Relaxed structures: LaCrGe2

Shear strain was applied to LaCrGe2 between [100] and [001]. The strain is the decrease of the right angle between them, in hundredths of a radian. Indices refer to the conventional cell of the ordered crystal (Cmcm). Only the atoms relaxed in the strained cells.

LaCrGe2 (Cmcm), +1.12% shear strain between [100] and [001], spin-polarized, relaxed in PBEsol (GPAW):
{"group": "C2/c", "cell": {"a": 4.432, "b": 17.001, "c": 4.401, "beta": 90.64}, "sites": [["Cr", "4e", 0, 0.3162, 0.75], ["Ge", "4e", 0, 0.2493, 0.25], ["Ge", "4e", 0, 0.4602, 0.75], ["La", "4e", 0, 0.1065, 0.75]]}

LaCrGe2 (Cmcm), +2.25% shear strain between [100] and [001], spin-polarized, relaxed in PBEsol (GPAW):
{"group": "C2/c", "cell": {"a": 4.432, "b": 17.001, "c": 4.401, "beta": 91.29}, "sites": [["Cr", "4e", 0, 0.3161, 0.75], ["Ge", "4e", 0, 0.2493, 0.25], ["Ge", "4e", 0, 0.4601, 0.75], ["La", "4e", 0, 0.1065, 0.75]]}

LaCrGe2 (Cmcm), +3.38% shear strain between [100] and [001], spin-polarized, relaxed in PBEsol (GPAW):
{"group": "C2/c", "cell": {"a": 4.433, "b": 17.001, "c": 4.401, "beta": 91.94}, "sites": [["Cr", "4e", 0, 0.316, 0.75], ["Ge", "4e", 0, 0.2493, 0.25], ["Ge", "4e", 0, 0.4601, 0.75], ["La", "4e", 0, 0.1064, 0.75]]}
